Cubic SrPbTiSnO6 from first principles

This crystal was modelled from Ba2TiSnO6 (Fm-3m; itself made from BaTiO3 by substitution) by replacing Ba by Pb, then replacing 50% of the Pb by Sr in an ordered pattern.

We optimised the atoms and lattice with plane-wave PBE in VASP, keeping the symmetry. We then ran the hybrid HSEsol (VASP) on the result. For comparison we relaxed it with PBE+U (Quantum ESPRESSO; U = 3 eV on Ti 3d with atomic projectors) and the machine-learned potential MACE-MPA-0.

Computing times, on virtual CPUs of a shared server
Method | k-points | One run
PBE (VASP) | 5×5×5 | not given
PBE+U (Quantum ESPRESSO) | 5×5×5 | 3.3 min on 2 CPUs
r2SCAN (GPAW) | 5×5×5 | not given
HSEsol (VASP) | 3×3×3 | not given
MACE-MPA-0 | n/a | under 1 s on 1 CPU
One run is the wall time to compute the 10-atom cell from scratch, at fixed geometry with those k-points, plus any analysis of its bands, orbitals and charges, which differs between methods.

A machine-learned potential finds that this structure, once disturbed, distorts and gains at least 13 meV per atom. Spin-orbit coupling is left out of the properties listed below, though the crystal holds Pb.

The crystal is cubic (F-43m). Its primitive cell in POSCAR format:
SrPbTiSnO6
1.0
4.0375 2.855 2.855
4.0375 2.855 -2.855
0 5.7099 0
O Ti Sn Sr Pb
6 1 1 1 1
Direct
0.7439 0.2561 0.2561
0.2561 0.7439 0.2561
0.2561 0.2561 0.7439
0.2561 0.7439 0.7439
0.7439 0.2561 0.7439
0.7439 0.7439 0.2561
0.5 0.5 0.5
0 0 0
0.25 0.25 0.25
0.75 0.75 0.75

Ti has 6 O at 1.97 Å; Sn has 6 O at 2.07 Å.

Band gap (eV): PBE gives 2.89, HSEsol gives 4.43, PBE+U gives 2.78
Formation energy (eV/atom): PBE gives −2.253, MACE-MPA-0 gives −2.406
Volume per atom (Å³): PBE gives 13.16, PBE+U gives 13.21, MACE-MPA-0 gives 13.13
Harmonic-mean electron mass (m_e): PBE+U gives 0.432
Long-wavelength refractive index: PBE gives 2.46

In PBE the gap is nearly direct; the valence edge is mainly O p; the conduction edge is mainly Ti d and Sn s.

At 0 K, PBE finds it unstable, with imaginary vibration at the zone centre (down to 130i cm⁻¹).